Relaxed structures: TiSn2S4Se2

In a sheet of TiSn2S4Se2, every Sn atom was replaced by Zr, Mo or Hf. Each began in the structure of TiSn2S4Se2, and the atoms and the in-plane lattice relaxed within its symmetry.

A sheet of TiSn2S4Se2, relaxed in PBE (VASP):
9
Lattice="9.782 0.0027 0 -0.6909 3.6082 0 0 0 16.139" pbc="T T F"
Se 7.011 3.213 6.519
S 4.087 0.783 6.62
S 0.751 2.014 6.666
Ti 2.787 2.404 7.844
Sn 0.06 0.012 8.219
Sn 6.274 1.201 8.164
S 4.747 2.779 9.467
Se 2.273 0.435 9.596
S 8.373 1.603 9.647

A sheet of TiZr2S4Se2, relaxed in PBE (VASP):
9
Lattice="9.6162 -0.0143 0 -0.6855 3.5799 0 0 0 16.1544" pbc="T T F"
Se 6.892 3.175 6.402
S 3.984 0.763 6.711
S 0.796 2.008 6.698
Zr 0.044 0.008 8.116
Zr 6.13 1.174 8.055
Ti 2.765 2.385 8.067
S 8.205 1.571 9.526
S 4.747 2.765 9.473
Se 2.16 0.414 9.691

A sheet of TiMo2S4Se2, relaxed in PBE (VASP):
9
Lattice="8.8006 0.0173 0 -0.6161 3.2176 0 0 0 16.0978" pbc="T T F"
Se 6.28 2.87 6.178
S 3.781 0.724 6.585
S 0.574 1.778 6.709
Mo 5.896 1.129 7.988
Ti 2.624 2.17 8.044
Mo 7.887 3.178 8.093
S 4.513 2.532 9.477
Se 1.841 0.353 9.693
S 7.525 1.441 9.719

A sheet of TiHf2S4Se2, relaxed in PBE (VASP):
9
Lattice="9.5468 -0.0148 0 -0.6807 3.5552 0 0 0 16.1463" pbc="T T F"
Se 6.835 3.151 6.409
S 3.979 0.762 6.709
S 0.777 1.991 6.692
Hf 0.032 0.006 8.097
Hf 6.086 1.165 8.057
Ti 2.742 2.368 8.071
S 8.154 1.561 9.508
S 4.737 2.75 9.474
Se 2.123 0.406 9.686

A sheet of TiMo2S4Se2, held on the lattice of TiSn2S4Se2, relaxed in PBE (VASP):
9
Lattice="9.7805 0.0014 0 -0.6913 3.6102 0 0 0 16.139" pbc="T T F"
Se 6.966 3.205 6.351
S 0.503 1.968 6.792
S 4.249 0.813 7.025
Ti 2.552 2.36 7.932
Mo 6.729 1.288 8.094
Mo 8.725 3.542 8.13
S 5.218 2.87 9.262
Se 1.992 0.381 9.506
S 8.511 1.63 9.651
